SrPbSn (P63/mmc)

SrPbSn was derived from SrGaSn (P63/mmc) by replacing Ga by Pb.

Method
VASP relaxed the cell in PBEsol, with PBE PAW potentials (Sr_sv, Sn_d, Pb_d), a 520 eV cutoff, Gaussian smearing of 0.1 eV. A copy was also relaxed with the machine-learned potential MACE-MPA-0.

Computing times, on virtual CPUs of a shared server
Method | k-points | One run
PBEsol (VASP) | 7×7×2 | 4.3 min on 6 CPUs
HSEsol (VASP) | 4×4×1 | 7.2 min on 4 CPUs
MACE-MPA-0 | n/a | under 1 s on 1 CPU
One run is the wall time to compute the 12-atom cell from scratch, at fixed geometry with those k-points, plus any analysis of its bands, orbitals and charges, which differs between methods.

Structure
The crystal is hexagonal (P63/mmc). Its primitive cell in extended XYZ format, in Å:
12
Lattice="4.7045 0 0 -2.3522 4.0742 0 0 0 20.9539" pbc="T T T"
Pb 2.352 1.358 17.738
Pb 0 2.716 7.261
Pb 2.352 1.358 13.693
Pb 0 2.716 3.216
Sr 0 0 0
Sr 0 0 5.238
Sr 0 0 10.477
Sr 0 0 15.715
Sn 0 2.716 12.428
Sn 2.352 1.358 1.951
Sn 2.352 1.358 8.526
Sn 0 2.716 19.003

Properties
Property | PBEsol | MACE-MPA-0
Formation energy (eV/atom) | −0.435 | −0.411
Volume per atom (Å³) | 33.47 | 34.57
Bulk modulus (GPa) | n/a | 31

It has no band gap in PBEsol.

Stability
At 0 K, MACE-MPA-0 finds no imaginary vibration in a supercell of 48 atoms.